Crystal record: La2IrNi2 (Immm)

The starting structure is a calculated one from the Alexandria database (agm005841501).

Method
The geometry is from r2SCAN (our DFT code, 500 eV cutoff) under symmetry constraints. Values from the hybrid HSE06 (our DFT code) follow a separate relaxation.

Computing times, on virtual CPUs of a shared AMD EPYC server
Method | k-points | One run
r2SCAN (our DFT code) | 11×11×11 | 1.8 min on 1 CPU
r2SCAN+rVV10 (our DFT code) | 11×11×11 | 64 s on 1 CPU
HSE06 (our DFT code) | 9×9×9 | 61 s on 8 CPUs
PBEsol+DMFT (w2dynamics) | 8×8×8 | not given
One run is the wall time to compute the 5-atom cell from scratch, at fixed geometry with those k-points, plus any analysis of its bands, orbitals and charges, which differs between methods. DMFT's k-points and times are for primitive cells, which can have fewer atoms, and one run covers its bands and all the iterations of its loop.

The properties listed below are for a state with no moment on Ni. The plasma energy is the unscreened one, from the bands' slopes on the Fermi surface, which was sampled on a fine grid of its own, and not on the k-mesh. It is not the plasmon's energy, which is shifted by transitions between bands. Among metals that have been measured, Drude fits to optical data mostly come within 10% of such values for simple and noble metals. They are up to about 40% lower for transition metals and their compounds, and lower still for strongly correlated ones. The mean over directions is a root mean square. Spin-orbit coupling can matter with Ir: in tests on metals with 5d elements, it lowered the plasma energy by 5% typically and 17% at most. The resistivity is only the part that phonons cause in a perfect, ordered crystal, by the Boltzmann equation with harmonic phonons and no thermal expansion. In tests, half of 74 compounds measured 1.1 to 2 times r2SCAN's value, or 1.2 to 2.1 times PBEsol's, in part from their defects. A quarter measured more, carbides often several times as much, and a few about a third less than was computed. Spin-orbit coupling is left out, and can matter with Ir: in tests with Ta, W, Re, Ir and Pt, leaving it out put the resistivity 4 to 36% low. With a mean free path under about 3 nm a real metal's resistivity begins to saturate. That is left out, and may be why PBEsol puts titanium's and vanadium's about 25% high. Vanadium's is 60% high in r2SCAN, which makes its coupling too strong. The mean over directions is the inverse of the mean conductivity, and is near a polycrystal's value. HSE06 tends to make a metal's bands too wide and its moments too large, so a GGA is often nearer to measurement.

Structure
The crystal is orthorhombic (Immm). Its primitive cell in fractional coordinates:
a, b, c = 5.49, 5.49, 5.49 Å; α, β, γ = 130.52°, 126.49°, 75.85°
Ni 0.245 0 0.245
Ni 0.755 0 0.755
La 0.306 0.306 0
La 0.694 0.694 0
Ir 0 0.5 0.5

Properties
Formation energy (eV/atom): r2SCAN gives −0.469, HSE06 gives −0.462
Volume per atom (Å³): r2SCAN gives 19.67, HSE06 gives 19.61
Resistivity from phonons at 300 K (mean over directions), in μΩ cm: r2SCAN gives 90.1
Drude plasma energy (mean over directions), in eV: r2SCAN gives 3.53

It has no band gap in r2SCAN. It has none in HSE06 either. PBEsol in our DFT code disagrees on the resistivity from phonons at 300 K (mean over directions), giving 65.4 μΩ cm. LDA in the program GPAW has no result, as it didn't converge within the allowed steps. Dynamical mean-field theory (PBEsol+DMFT in w2dynamics; U = 8.5 eV and J = 0.93 eV on Ni d; no 4f states) describes the paramagnet at 600 K. Such results depend on U and J. The paramagnet is a Fermi liquid. It has a mass enhancement of 1.2 and no large unscreened d moment.

Stability
At 0 K, r2SCAN finds no imaginary vibration in a supercell of 320 atoms.